Relaxed structures: TiIrCoAl

One point defect at a time was put into TiIrCoAl: Co vacancy; Ir vacancy. The perfect cell has 32 atoms. Its lattice was held, and the atoms relaxed.

A neutral Co vacancy in TiIrCoAl (P4mm), 32-atom cell, spin-polarized, relaxed in r2SCAN:
{"group": "I4mm", "cell": {"a": 8.534, "c": 11.598}, "sites": [["Al", "8d", 0, 0.2404, 0.2587], ["Al", "8d", 0, 0.2513, 0.7563], ["Co", "2a", 0, 0, 0.8726], ["Co", "4b", 0, 0.5, 0.3725], ["Co", "8c", 0.2498, 0.2498, 0.8758], ["Ir", "2a", 0, 0, 0.1191], ["Ir", "2a", 0, 0, 0.6261], ["Ir", "4b", 0, 0.5, 0.1247], ["Ir", "8c", 0.2493, 0.2493, 0.1264], ["Ti", "8d", 0, 0.246, 0.493], ["Ti", "8d", 0, 0.2513, 0.9926]]}

A neutral Co vacancy in TiIrCoAl (P4mm), 32-atom cell, spin-polarized, relaxed in PBEsol:
{"group": "I4mm", "cell": {"a": 8.503, "c": 11.562}, "sites": [["Al", "8d", 0, 0.2407, 0.2585], ["Al", "8d", 0, 0.2509, 0.7563], ["Co", "2a", 0, 0, 0.8728], ["Co", "4b", 0, 0.5, 0.3753], ["Co", "8c", 0.2491, 0.2491, 0.8773], ["Ir", "2a", 0, 0, 0.1185], ["Ir", "2a", 0, 0, 0.6249], ["Ir", "4b", 0, 0.5, 0.1262], ["Ir", "8c", 0.2492, 0.2492, 0.1268], ["Ti", "8d", 0, 0.2473, 0.4915], ["Ti", "8d", 0, 0.2519, 0.9907]]}

A neutral Ir vacancy in TiIrCoAl (P4mm), 32-atom cell, relaxed in r2SCAN (doubtful: the result may have an error that comes from the set-up or the analysis):
{"group": "I4mm", "cell": {"a": 8.534, "c": 11.598}, "sites": [["Al", "8d", 0, 0.2375, 0.7506], ["Al", "8d", 0, 0.2505, 0.2571], ["Co", "2a", 0, 0, 0.3794], ["Co", "2a", 0, 0, 0.8841], ["Co", "4b", 0, 0.5, 0.3763], ["Co", "8c", 0.2462, 0.2462, 0.8742], ["Ir", "2a", 0, 0, 0.1293], ["Ir", "4b", 0, 0.5, 0.1268], ["Ir", "8c", 0.2495, 0.2495, 0.1253], ["Ti", "8d", 0, 0.241, 0.4956], ["Ti", "8d", 0, 0.2509, 0.991]]}

A neutral Ir vacancy in TiIrCoAl (P4mm), 32-atom cell, relaxed in PBEsol (doubtful: the result may have an error that comes from the set-up or the analysis):
{"group": "I4mm", "cell": {"a": 8.503, "c": 11.562}, "sites": [["Al", "8d", 0, 0.2369, 0.7503], ["Al", "8d", 0, 0.2507, 0.2574], ["Co", "2a", 0, 0, 0.379], ["Co", "2a", 0, 0, 0.8842], ["Co", "4b", 0, 0.5, 0.3771], ["Co", "8c", 0.2467, 0.2467, 0.8748], ["Ir", "2a", 0, 0, 0.1287], ["Ir", "4b", 0, 0.5, 0.1266], ["Ir", "8c", 0.249, 0.249, 0.1253], ["Ti", "8d", 0, 0.2412, 0.4955], ["Ti", "8d", 0, 0.2509, 0.9905]]}
